Trigonal In4Bi3SbS8 from first principles

This crystal was derived from InBiS2 (R-3m) by replacing 25% of the Bi by Sb in an ordered pattern.

How was it computed?
The geometry is from r2SCAN (VASP, 450 eV cutoff) under symmetry constraints. Values from PBEsol (GPAW) and the machine-learned potential MACE-MPA-0 follow a separate relaxation.

Computing times, on virtual CPUs of a shared Intel Xeon server
Method | k-points | One run
r2SCAN (VASP) | 6×6×6 | not given
PBEsol (GPAW) | 6×6×6 | 5.2 min on 8 CPUs
MACE-MPA-0 | n/a | under 1 s on 1 CPU
One run is the wall time to compute the 16-atom cell from scratch, at fixed geometry with those k-points, plus any analysis of its bands, orbitals and charges, which differs between methods.

A machine-learned potential finds that this structure, once disturbed, distorts and gains at least 22 meV per atom. The formation energy's elemental references include the S8 molecule. The density of states is a broadened average over interpolated bands, and can be 20% or more from the value at the Fermi level itself.

Where are the atoms?
The crystal is trigonal, R-3m (No. 166, hexagonal axes), with a = 7.490 Å, c = 25.241 Å. Its sites are S 18h (0.5002, 0.0004, 0.1093), 6c (0, 0, 0.1076); In 9d (0, 1/2, 1/2), 3b (0, 0, 1/2); Sb 3a (0, 0, 0); Bi 9e (0, 1/2, 0).

What does the calculation predict?
Formation energy (eV/atom): r2SCAN gives −0.508, PBEsol gives −0.420, MACE-MPA-0 gives −0.349
Volume per atom (Å³): r2SCAN gives 25.55, PBEsol gives 24.88, MACE-MPA-0 gives 25.87
Bulk modulus (GPa): MACE-MPA-0 gives 69
Density of states within 0.4 eV of E_F (states/eV per atom): r2SCAN gives 0.15, PBEsol gives 0.16

It has no band gap in r2SCAN, and the states at the Fermi level are mainly Bi p.

What is known of its stability?
At 0 K, MACE-MPA-0 finds it unstable, with imaginary vibration at the zone centre (down to 103i cm⁻¹).